Relaxed structures from a DFT study of GaAs (F-43m) with Se on 3.12% of the As sites (6.9×10²⁰ cm⁻³); periodic array of neutral dopants, at the undoped r2SCAN lattice

They can include metastable forms, forms that only their symmetry keeps from distorting, and reference structures, such as a clean host or a free molecule. Many lattices were held, and may come from another functional.

A doped cell (31 As, 32 Ga and 1 Se atoms), relaxed in r2SCAN on the undoped crystal's lattice:
64
Lattice="11.336 0 0 0 11.336 0 0 0 11.336" pbc="T T T"
Ga 5.67 5.668 0
Ga 2.834 8.502 0
As 1.425 1.405 1.409
As 7.078 1.431 1.41
As 4.25 4.252 1.415
As 9.906 4.258 1.41
As 1.418 7.085 1.416
As 7.084 7.087 1.416
As 4.251 9.918 1.415
As 9.932 9.911 1.41
Ga 2.846 0.001 2.833
Ga 5.655 2.834 2.833
Ga 0.06 2.894 2.774
Ga 2.838 5.673 2.827
Ga 8.503 5.681 2.833
Ga 0.001 8.491 2.835
Ga 5.662 8.498 2.829
Ga 8.441 11.275 2.774
Se 9.918 1.418 4.249
As 7.079 4.258 4.236
As 1.425 9.912 4.237
As 4.25 1.418 4.252
As 1.425 4.259 4.263
As 4.251 7.084 4.25
As 9.919 7.086 4.252
As 7.077 9.911 4.264
Ga 2.845 2.837 5.669
Ga 8.441 2.894 5.728
Ga 0.001 5.68 5.669
Ga 5.666 5.671 5.672
Ga 2.839 8.497 5.673
Ga 8.5 8.491 5.67
Ga 0.059 11.278 5.725
Ga 5.656 11.335 5.668
As 1.424 1.431 7.091
As 7.078 1.403 7.092
As 4.252 4.254 7.087
As 9.933 4.257 7.092
As 1.42 7.086 7.088
As 7.084 7.084 7.088
As 4.249 9.917 7.087
As 9.906 9.914 7.09
Ga 0 2.833 8.513
Ga 5.663 2.838 8.504
Ga 2.836 5.671 8.506
Ga 8.499 5.671 8.507
Ga 0.005 8.5 8.504
Ga 5.664 8.499 8.504
Ga 2.836 11.331 8.505
Ga 8.502 11.335 8.515
As 4.252 1.416 9.918
As 9.918 1.417 9.919
As 1.419 4.252 9.919
As 7.083 4.251 9.917
As 4.251 7.085 9.922
As 9.921 7.084 9.918
As 1.418 9.918 9.918
As 7.084 9.915 9.919
Ga -0.001 0 11.326
Ga 2.84 2.838 11.33
Ga 8.501 2.835 11.325
Ga 0.006 5.671 11.332
Ga 8.499 8.496 11.331
Ga 5.666 11.33 11.331
